PbFe3Mn4O12 (R-3)

The starting structure is that of Mn7PbO12 (R-3), with the Mn on one of its sites replaced by Fe.

Method
VASP relaxed the atoms and the lattice in PBE+U, with PBE PAW potentials (O, Mn_pv, Fe_pv, Pb_d), a 520 eV cutoff, Gaussian smearing of 0.05 eV, U = 3.9 eV on Mn d, U = 5.3 eV on Fe d and 4×4×4 k-points along the computed cell's own vectors. r2SCAN was run once at that geometry, with no U, from the same starting spins. The spins are collinear and spin–orbit coupling is left out, so no moment has an orbital part. An atom's moment is the part within a sphere round it, so the atoms' moments needn't add up to the cell's. In a test, such moments on V to Ni lay typically 0.2 to 0.4 μB from measured ordered moments. In a test, a search of spin orders like the one below ended with antiparallel spins for three in four known antiferromagnets, and with parallel ones for seven in eight ferromagnets.

Computing times, on virtual CPUs of a shared server
Method | k-points | Work | Runs | Total CPU time
PBE+U (VASP) | 4×4×4 | 1 cell of 20 atoms, relaxed | 8 | 2.1 h
r2SCAN (VASP) | 4×4×4 | 1 cell of 20 atoms, fixed geometry | 1 | 25 min
A total includes any relaxation, mostly from another method's geometry, and further runs for band edges, spin states, other properties or references, whose cells and meshes can differ.

A machine-learned potential finds that the relaxed structure, once disturbed, distorts and gains about 32 meV per atom or more. The PBE+U formation energy is against the pure elements, each relaxed by the same method but with no U on Mn or Fe. It includes the fitted corrections of Wang et al. (2021) that the Materials Project uses: −0.687 eV for each O, −1.668 eV for each Mn and −2.256 eV for each Fe. In a test on known compounds, such values lay typically 0.05 eV per atom from measured enthalpies, and over 0.18 in one case of ten. It doesn't show whether the crystal is stable against other compounds.

Structure
The crystal is trigonal, R-3 (No. 148, hexagonal axes), with a = 10.656 Å, c = 6.567 Å. These and the sites are of the conventional cell, and the computed one has 20 atoms.

Element | Site | Position | Spin moment in PBE+U (μB) | Spin moment in r2SCAN (μB)
O | 18f | 0.0490, 0.2822, 0.0754 | −0.16 | −0.14
O | 18f | 0.1546, 0.1434, 0.3291 | −0.14 | −0.13
Mn | 9d | 0, 1/2, 1/2 | 3.82 | 3.60
Mn | 3b | 0, 0, 1/2 | 3.25 | 3.02
Fe | 9e | 0, 1/2, 0 | −4.26 | −4.03
Pb | 3a | 0, 0, 0 | −0.02 | −0.02

Results
Property | Method and value
Net spin moment of the 20-atom cell | PBE+U gives 0.00 μB, r2SCAN gives 0.00 μB
Formation energy | PBE+U gives −1.695 eV/atom
Volume | PBE+U gives 10.76 Å³ per atom

In PBE+U the state given has antiparallel spins that cancel, and a gap at the computed k-points. Its spins started with sizes of 5 μB on Mn and 5 μB on Fe. The crystal was first relaxed from a start with parallel spins, and two other patterns of signs were then tried at that geometry. The lower lay 33 meV per atom of Fe or Mn below the first state, so it was relaxed in its turn and is the one given. The first had parallel spins, with a net moment of 30.00 μB for this cell. An order that wasn't tried may lie lower. The relaxation kept the symmetry of the atoms and their starting spins. Any distortions of under 0.02 Å were then averaged out.